Relaxed structures from a DFT study of InGaZnO4 (R3m) with F on 2.78% of the O sites (1.4×10²¹ cm⁻³); crystal with Ga and Zn in separate layers, periodic array of neutral dopants, site beside 1 Ga and 3 Zn, at the undoped r2SCAN lattice

They can include metastable forms, forms that only their symmetry keeps from distorting, and reference structures, such as a clean host or a free molecule. Many lattices were held, and may come from another functional.

A doped cell (1 F, 9 Ga, 9 In, 35 O and 9 Zn atoms), relaxed in r2SCAN on the undoped crystal's lattice:
63
Lattice="-4.966 8.6013 0 9.932 0 0 4.966 -0.9557 -8.5883" pbc="T T T"
Zn 9.932 1.912 -8.585
Zn 4.966 4.792 -8.392
O 4.966 0.95 -8.06
O 3.298 3.825 -8.053
O 6.634 3.825 -8.053
O 8.283 0.945 -8.035
O 11.581 0.945 -8.035
O 9.932 3.835 -8.036
O 1.655 6.686 -8.034
O 4.966 6.716 -8.031
O 8.277 6.686 -8.034
Ga 4.966 0.966 -6.095
Ga 8.277 0.956 -6.06
Ga 11.587 0.956 -6.06
O 3.307 1.908 -6.116
O 6.625 1.908 -6.116
O 9.932 1.923 -6.066
Ga 3.308 3.809 -6.072
Ga 6.624 3.809 -6.072
Ga 9.932 3.828 -6.068
O 4.966 4.784 -6.133
Ga 1.651 6.687 -6.069
Ga 8.281 6.687 -6.069
O 0 7.652 -6.053
O 1.66 4.774 -6.045
O 8.272 4.774 -6.045
Ga 4.966 6.707 -6.044
O 3.3 7.642 -6.046
O 6.632 7.642 -6.046
O 1.662 0.965 -4.102
O 4.966 1.009 -4.138
O 8.27 0.965 -4.102
O 3.36 3.799 -4.131
O 6.572 3.799 -4.131
O 0 3.862 -4.078
O -1.617 6.667 -4.081
O 1.617 6.667 -4.081
O 4.966 6.673 -4.1
In 1.722 4.739 -3.128
In 8.21 4.739 -3.128
In 0 7.726 -3.135
In 3.313 1.911 -3.018
In 6.619 1.911 -3.018
In 9.932 1.911 -3.026
In 4.966 4.776 -3.007
In 3.31 7.648 -3.042
In 6.622 7.648 -3.042
O 3.332 -0.02 -1.991
O 6.6 -0.02 -1.991
O 9.932 -0.006 -1.982
O 1.656 2.895 -1.988
O 4.966 2.866 -1.964
O 8.276 2.895 -1.988
O 3.284 5.727 -1.993
O 6.648 5.727 -1.993
F 0 5.739 -1.906
Zn 3.306 0.002 -0.02
Zn 6.626 0.002 -0.02
Zn 1.665 2.86 -0.013
Zn 8.267 2.86 -0.013
Zn 3.315 5.738 -0.027
Zn 6.616 5.738 -0.027
Zn 4.966 8.595 -0.019

A doped cell (1 F, 9 Ga, 9 In, 35 O and 9 Zn atoms), relaxed in r2SCAN on the undoped crystal's lattice:
63
Lattice="-4.966 8.6013 0 9.932 0 0 4.966 -0.9557 -8.5883" pbc="T T T"
Zn 3.311 1.893 -8.557
Zn 4.969 4.78 -8.587
Zn 11.584 4.78 -8.587
Zn 3.311 7.644 -8.584
O 8.277 6.682 -8.167
O 4.978 0.947 -8.015
O 11.575 0.947 -8.015
O 8.277 0.954 -8.037
O 3.311 3.823 -8.043
O 6.63 3.829 -8.035
O 9.923 3.829 -8.035
O 1.645 6.697 -8.034
O 4.977 6.697 -8.034
Ga 8.277 6.685 -6.28
Ga 4.964 0.949 -6.051
Ga 11.59 0.949 -6.051
Ga 8.277 0.958 -6.065
O 3.311 1.908 -6.085
O 6.618 1.92 -6.063
O 9.936 1.92 -6.063
Ga 3.311 3.821 -6.065
Ga 6.629 3.833 -6.059
Ga 9.924 3.833 -6.059
O 1.652 4.779 -6.075
O 4.97 4.779 -6.075
O 8.277 4.829 -6.055
Ga 1.645 6.689 -6.059
Ga 4.977 6.689 -6.059
O -0.048 7.618 -6.05
O 3.311 7.638 -6.074
O 6.669 7.618 -6.05
O 1.663 0.931 -4.099
O 4.958 0.931 -4.099
O 8.277 0.957 -4.116
O -0.031 3.842 -4.097
O 3.311 3.813 -4.117
O 6.652 3.842 -4.097
F -1.655 6.681 -4.11
O 1.627 6.702 -4.105
O 4.994 6.702 -4.105
In 6.622 1.915 -3.055
In 9.931 1.915 -3.055
In 1.653 4.774 -3.058
In 4.969 4.774 -3.058
In 3.311 7.646 -3.061
In 3.311 1.913 -3.031
In 0.057 7.679 -2.959
In 6.564 7.679 -2.959
In 8.277 4.702 -2.924
O 3.311 -0.04 -1.991
O 6.654 0.025 -1.98
O 9.899 0.025 -1.98
O 1.649 2.868 -1.983
O 4.972 2.868 -1.983
O 3.311 5.73 -2.02
O -0.025 5.754 -1.991
O 6.646 5.754 -1.991
O 8.277 2.815 -1.939
Zn 3.311 5.695 -0.071
Zn 0.021 0.025 -0.035
Zn 6.601 0.025 -0.035
Zn 1.655 2.869 -0.01
Zn 4.967 2.869 -0.01

A doped cell (1 F, 9 Ga, 9 In, 35 O and 9 Zn atoms), relaxed in r2SCAN on the undoped crystal's lattice:
63
Lattice="-4.966 8.6013 0 9.932 0 0 4.966 -0.9557 -8.5883" pbc="T T T"
Zn 8.276 -0.943 -8.57
Zn 1.659 4.767 -8.583
Zn 4.962 4.767 -8.583
F 8.277 6.682 -8.238
O 4.969 0.981 -8.03
O 8.276 0.972 -8.036
O 11.584 0.981 -8.03
O 3.31 3.819 -8.034
O 6.615 3.81 -8.035
O 9.94 3.809 -8.035
O 1.662 6.681 -8.034
O 4.959 6.681 -8.034
O 8.277 4.852 -6.19
O -0.063 7.613 -6.19
O 6.684 7.612 -6.193
Ga 4.961 0.954 -6.057
Ga 8.276 0.961 -6.062
Ga 11.593 0.954 -6.057
O 3.311 1.909 -6.074
O 6.618 1.915 -6.063
O 9.935 1.915 -6.061
Ga 3.311 3.82 -6.065
Ga 6.627 3.831 -6.062
Ga 9.928 3.831 -6.062
O 1.653 4.779 -6.083
O 4.969 4.778 -6.082
Ga 1.646 6.687 -6.058
Ga 4.975 6.687 -6.059
O 3.31 7.643 -6.092
Ga 8.277 6.69 -5.861
O 1.658 0.91 -4.115
O 4.966 0.911 -4.114
O 8.277 0.945 -4.111
O -0.037 3.847 -4.12
O 3.311 3.822 -4.117
O 6.66 3.846 -4.12
O 1.626 6.712 -4.116
O 4.996 6.713 -4.117
O -1.655 6.689 -4.001
In 3.311 1.905 -3.053
In 6.624 1.912 -3.068
In 9.931 1.912 -3.07
In 1.649 4.778 -3.065
In 4.974 4.778 -3.066
In 8.277 4.763 -2.952
In 3.311 7.645 -3.046
In 0.011 7.65 -2.957
In 6.611 7.65 -2.957
O 6.64 0.011 -1.961
O 9.915 0.012 -1.964
O 8.279 2.841 -1.974
O 1.649 2.863 -2.005
O 4.973 2.864 -2.004
O 0.022 5.724 -1.955
O 3.312 5.735 -1.998
O 6.6 5.723 -1.955
O 3.311 0.019 -1.946
Zn 3.311 5.569 -0.064
Zn 0.132 0.088 -0.034
Zn 6.491 0.087 -0.031
Zn 1.657 2.866 -0.037
Zn 4.963 2.866 -0.038
Zn 8.277 2.873 -0.013
